InAl4P3Sb2 (R3m)

The starting structure is that of AlP (F-43m), with 1/5 of the Al replaced by In and 2/5 of the P replaced by Sb in one ordered arrangement.

Structure relaxed by r2SCAN in our DFT code. Also run on that structure: the hybrid HSE06 (our DFT code).

Computing times, on virtual CPUs of a shared AMD EPYC server
Method | k-points | One run
r2SCAN (our DFT code) | 9×9×9 | 3.6 min on 1 CPU
SCAN (VASP) | 9×9×9 | not given
SCAN0 (VASP) | 5×5×5 | not given
HSE06 (our DFT code) | 9×9×9 | 1.8 min on 16 CPUs
One run is the wall time to compute the 10-atom cell from scratch, at fixed geometry with those k-points, plus any analysis of its bands, orbitals and charges, which differs between methods.

Spin-orbit coupling is left out of the properties listed below, though the crystal holds Sb. The formation energy's elemental references include orthorhombic P. For the thermal conductivity, force constants were fitted to randomly displaced supercells, with k-meshes of their own, for the phonons' Boltzmann equation with three-phonon, four-phonon and isotope scattering. The crystal is perfect, ordered and at its 0 K volume, and conduction and scattering by electrons are left out. With r2SCAN or PBEsol, half of about 90 measured crystals came within a fifth and nine in ten within a factor of 2, not counting the softest and most anharmonic, for which no value is given. A random alloy can conduct several times less than an ordered one, and tens of times less if its masses differ widely. A learned potential lacks long-range dipole forces, and is typically 10 to 25% from DFT.

{"space_group": "R3m (No. 160, hexagonal axes)", "abc_angstrom": [4.128, 4.128, 50.666], "angles": [90, 90, 120], "sites": [["Al", "3a", 0, 0, 0.9931], ["Al", "3a", 0, 0, 0.5992], ["Al", "3a", 0, 0, 0.2054], ["Al", "3a", 0, 0, 0.7994], ["P", "3a", 0, 0, 0.9462], ["P", "3a", 0, 0, 0.5523], ["P", "3a", 0, 0, 0.7529], ["In", "3a", 0, 0, 0.402], ["Sb", "3a", 0, 0, 0.1529], ["Sb", "3a", 0, 0, 0.3465]]}

Property | r2SCAN | HSE06
Band gap (eV) | 0.86 | 1.16
Formation energy (eV/atom) | −0.426 | n/a
Volume per atom (Å³) | 24.93 | n/a
Mean lattice thermal conductivity at 300 K (W/(m K)) | 20.4 | n/a

In r2SCAN the valence edge is mainly Sb p. SCAN0 typically makes a semiconductor's gap 0.7 eV too wide. The hybrid SCAN0 in the program VASP disagrees on the band gap, giving 1.96 eV. PBEsol in our DFT code disagrees on the band gap, giving 0.45 eV.

At 0 K, r2SCAN finds no imaginary vibration at the zone centre.